Relaxed structures: Ga8P3As5

One point defect at a time was put into Ga8P3As5: P vacancy (site 1 of 3); Ga vacancy (site 6 of 8); As vacancy (site 5 of 5). The perfect cell has 32 atoms. Its lattice was held, and the atoms relaxed.

A neutral P vacancy (site 1 of 3) in Ga8P3As5 (Cm), 32-atom cell, spin-polarized, relaxed in r2SCAN:
31
Lattice="0 7.9014 0 0.6016 -3.9507 -6.8113 -12.9393 -1.9753 -0.0005" pbc="T T T"
Ga 0.548 -0.001 -6.769
Ga -12.321 1.954 -6.76
As -9.941 -1.972 -6.597
As -9.843 1.994 -6.604
Ga -2.675 1.977 -6.053
P -0.271 -1.996 -5.711
P -0.316 1.974 -5.746
Ga -2.591 -1.999 -5.605
Ga -6.086 -3.912 -5.191
Ga -6.085 -0.003 -5.15
As -3.637 0.034 -4.89
As -3.657 3.894 -4.886
Ga -9.278 -1.98 -4.249
Ga -9.218 1.985 -4.236
P -6.907 -1.967 -4.056
P -6.834 2.003 -4.097
Ga 0.231 1.974 -3.428
Ga 0.188 5.874 -3.364
As -10.25 0.013 -3.233
As -10.262 3.937 -3.208
Ga -3.193 0.041 -2.445
Ga -3.37 3.751 -2.411
As -0.703 0.009 -2.298
As -0.819 3.875 -2.291
Ga -5.79 2.08 -1.9
Ga -6.309 -1.931 -1.727
P -3.955 5.902 -1.508
Ga -9.567 0.054 -0.906
Ga -9.581 3.928 -0.882
As -7.097 0.166 -0.778
As -7.125 3.9 -0.735

A neutral P vacancy (site 1 of 3) in Ga8P3As5 (Cm), 32-atom cell, spin-polarized, relaxed in PBEsol:
31
Lattice="0 7.8915 0 0.5966 -3.9458 -6.7988 -12.9118 -1.9729 -0.0075" pbc="T T T"
Ga 0.543 0.006 -6.754
Ga -12.291 1.954 -6.755
As -9.922 -1.973 -6.588
As -9.809 1.986 -6.595
Ga -2.674 1.977 -6.053
P -0.267 -1.99 -5.703
P -0.319 1.978 -5.736
Ga -2.588 -1.991 -5.596
Ga -6.084 -3.913 -5.189
Ga -6.082 -0.013 -5.154
As -3.636 0.044 -4.877
As -3.656 3.886 -4.877
Ga -9.257 -1.981 -4.243
Ga -9.196 1.983 -4.224
P -6.812 1.991 -4.092
P -6.89 -1.972 -4.047
Ga 0.222 1.976 -3.422
Ga 0.163 5.883 -3.354
As -10.233 0.011 -3.234
As -10.255 3.934 -3.206
Ga -3.24 0.096 -2.418
Ga -3.359 3.751 -2.405
As -0.735 0.027 -2.287
As -0.824 3.877 -2.285
Ga -5.712 2.041 -1.916
Ga -6.3 -1.945 -1.721
P -3.948 5.902 -1.515
Ga -9.544 0.051 -0.912
Ga -9.549 3.913 -0.889
As -7.076 0.166 -0.791
As -7.091 3.855 -0.755

A neutral Ga vacancy (site 6 of 8) in Ga8P3As5 (Cm), 32-atom cell, relaxed in r2SCAN:
31
Lattice="0 7.9014 0 0.6016 -3.9507 -6.8113 -12.9393 -1.9753 -0.0005" pbc="T T T"
Ga -12.301 -1.955 -6.763
Ga -12.315 1.972 -6.765
As -9.842 -1.843 -6.635
As -9.858 1.841 -6.65
Ga -2.662 -1.975 -6.004
Ga -2.69 1.975 -6.007
P -0.275 -1.964 -5.761
P -0.313 1.978 -5.768
Ga -6.105 -0.005 -5.123
Ga -6.057 3.948 -5.077
As -3.63 -0.004 -4.92
As -3.604 3.953 -4.9
Ga -9.268 2.01 -4.257
Ga -9.259 -1.995 -4.247
P -6.893 -1.978 -4.026
P -6.896 1.97 -4.029
Ga -12.607 -3.944 -3.451
Ga 0.276 1.975 -3.465
As -10.216 0.005 -3.208
As -10.169 3.961 -3.052
Ga -3.09 -0.006 -2.52
Ga -3.044 3.951 -2.515
As -0.628 -0.004 -2.335
As -0.599 3.959 -2.329
Ga -6.322 2.01 -1.713
Ga -6.334 5.876 -1.712
P -3.923 1.985 -1.484
P -3.937 5.908 -1.486
Ga -9.664 0 -0.827
As -7.412 3.936 -0.662
As -7.218 -0.006 -0.65

A neutral Ga vacancy (site 6 of 8) in Ga8P3As5 (Cm), 32-atom cell, relaxed in PBEsol:
31
Lattice="0 7.8915 0 0.5966 -3.9458 -6.7988 -12.9118 -1.9729 -0.0075" pbc="T T T"
Ga -12.251 -1.947 -6.757
Ga -12.267 1.964 -6.758
As -9.784 -1.764 -6.669
As -9.805 1.774 -6.673
Ga -2.636 -1.968 -5.996
Ga -2.683 1.971 -6.001
P -0.31 1.974 -5.759
P -0.248 -1.961 -5.749
Ga -6.106 -0.006 -5.142
Ga -6.051 3.944 -5.074
As -3.633 -0.005 -4.915
As -3.595 3.952 -4.894
Ga -9.254 -2.013 -4.258
Ga -9.257 2.019 -4.259
P -6.888 -1.974 -4.025
P -6.885 1.966 -4.024
Ga 0.277 1.968 -3.46
Ga -12.558 -3.938 -3.447
As -10.19 0 -3.207
As -10.127 3.952 -2.973
Ga -3.096 -0.008 -2.517
Ga -3.038 3.947 -2.511
As -0.632 -0.01 -2.324
As -0.594 3.955 -2.321
Ga -6.319 2.032 -1.705
Ga -6.338 5.849 -1.709
P -3.922 1.986 -1.479
P -3.943 5.896 -1.482
Ga -9.664 0.003 -0.811
As -7.213 -0.004 -0.657
As -7.511 3.932 -0.674

A neutral As vacancy (site 5 of 5) in Ga8P3As5 (Cm), 32-atom cell, relaxed in r2SCAN:
31
Lattice="0 7.9014 0 0.6016 -3.9507 -6.8113 -12.9393 -1.9753 -0.0005" pbc="T T T"
Ga 0.58 3.949 -6.802
As -9.965 -1.972 -6.588
As -9.921 1.971 -6.548
Ga -2.659 -1.867 -6.131
Ga -2.659 1.894 -6.108
P -0.332 -1.976 -5.812
P -0.316 1.974 -5.792
Ga -6.094 -0.004 -5.032
As -3.64 -0.001 -4.899
Ga -5.653 3.952 -4.757
Ga -9.246 -1.987 -4.24
Ga -9.206 1.987 -4.213
P -6.863 -1.979 -3.959
P -6.84 1.974 -3.952
Ga 0.243 -1.998 -3.498
Ga 0.292 1.997 -3.475
As -10.172 0.005 -3.16
As -10.248 3.944 -3.211
Ga -3.384 3.951 -2.867
Ga -3.038 -0.001 -2.511
As -0.82 3.946 -2.486
As -0.601 0.001 -2.37
Ga -6.309 -1.91 -1.648
Ga -6.308 1.908 -1.642
P -3.945 1.979 -1.55
P -3.939 5.921 -1.542
Ga -9.64 3.949 -0.854
Ga -9.566 0.002 -0.774
As -7.211 3.95 -0.616
As -7.112 -0.001 -0.375
Ga -0.103 3.951 -0.087

A neutral As vacancy (site 5 of 5) in Ga8P3As5 (Cm), 32-atom cell, relaxed in PBEsol:
31
Lattice="0 7.8915 0 0.5966 -3.9458 -6.7988 -12.9118 -1.9729 -0.0075" pbc="T T T"
Ga 0.573 3.943 -6.786
As -9.958 -1.969 -6.582
As -9.901 1.968 -6.54
Ga -2.672 -1.888 -6.111
Ga -2.666 1.904 -6.092
P -0.342 -1.977 -5.8
P -0.322 1.973 -5.778
Ga -6.089 -0.004 -5.027
As -3.639 -0.001 -4.89
Ga -5.612 3.95 -4.75
Ga -9.223 -1.987 -4.242
Ga -9.177 1.988 -4.212
P -6.843 -1.982 -3.96
P -6.815 1.979 -3.952
Ga 0.237 -1.998 -3.494
Ga 0.296 1.996 -3.467
As -10.141 0.006 -3.16
As -10.23 3.938 -3.214
Ga -3.381 3.947 -2.877
Ga -3.036 0.001 -2.505
As -0.832 3.939 -2.484
As -0.598 0.002 -2.365
Ga -6.298 -1.902 -1.65
Ga -6.295 1.901 -1.645
P -3.937 1.982 -1.553
P -3.931 5.911 -1.545
Ga -9.621 3.943 -0.861
Ga -9.544 0.003 -0.774
As -7.194 3.945 -0.623
As -7.093 0 -0.363
Ga -0.12 3.945 -0.088
